Hf2ZrC2N (P-3m1)

This crystal was built from Hf2TaC2N (P-3m1; itself made from HfC by substitution) by replacing Ta by Zr.

We optimised the atoms and lattice with plane-wave PBEsol in VASP, keeping the symmetry. For comparison we relaxed it with the machine-learned potential MACE-MPA-0.

Computing times, on virtual CPUs of a shared server
Method | k-points | One run
PBEsol (VASP) | 12×12×5 | 2.3 min on 1 CPU
LAK (VASP) | 12×12×5 | 6.4 min on 1 CPU
MACE-MPA-0 | n/a | 1.4 s on 1 CPU
One run is the wall time to compute the 6-atom cell from scratch, at fixed geometry with those k-points, plus any analysis of its bands, orbitals and charges, which differs between methods.

The formation energy's elemental references include diamond-cubic C. The plasma energy is the unscreened one, from the bands' slopes on the Fermi surface, which was sampled on a fine grid of its own, and not on the k-mesh. It is not the plasmon's energy, which is shifted by transitions between bands. Among metals that have been measured, Drude fits to optical data mostly come within 10% of such values for simple and noble metals. They are up to about 40% lower for transition metals and their compounds, and lower still for strongly correlated ones. The mean over directions is a root mean square. Spin-orbit coupling can matter with Hf: in tests on metals with 5d elements, it lowered the plasma energy by 5% typically and 17% at most. The product ρλ of resistivity and mean free path follows from the Fermi surface alone, which was sampled on a fine grid of its own, and not on the k-mesh. It assumes one mean free path λ for all electrons, and gives neither ρ nor λ by itself. The smaller it is, the less resistivity a thin film's or wire's surfaces add. As a guide to real films it is rough: among metals that have been measured, fits to resistivity against thickness match it for some, and are larger for most, at times tenfold. The mean over directions is a harmonic one, and can be far from the value in any one direction: here the values in the basal plane and along c differ by a factor of up to 1.9. Spin-orbit coupling can matter with Hf: in tests on W and Pt, it raised ρλ by 10 to 25%.

Formation energy (eV/atom): PBEsol gives −1.368, MACE-MPA-0 gives −1.298
Volume per atom (Å³): PBEsol gives 12.13, MACE-MPA-0 gives 12.46
Drude plasma energy (mean over directions), in eV: PBEsol gives 5.29
Resistivity times mean free path, ρλ (mean over directions), in 10⁻¹⁶ Ω m²: PBEsol gives 15.7

It has no band gap in PBEsol, and the states at the Fermi level are mainly Hf d and Zr d.

At 0 K, MACE-MPA-0 finds no imaginary vibration in a supercell of 24 atoms.

The crystal is trigonal (P-3m1). Its primitive cell in POSCAR format:
Hf2ZrC2N
1.0
3.2482 0 0
-1.6241 2.813 0
0 0 7.9649
C N Hf Zr
2 1 2 1
Direct
0.3333 0.6667 0.1752
0.6667 0.3333 0.8248
0 0 0.5
0.3333 0.6667 0.6692
0.6667 0.3333 0.3308
0 0 0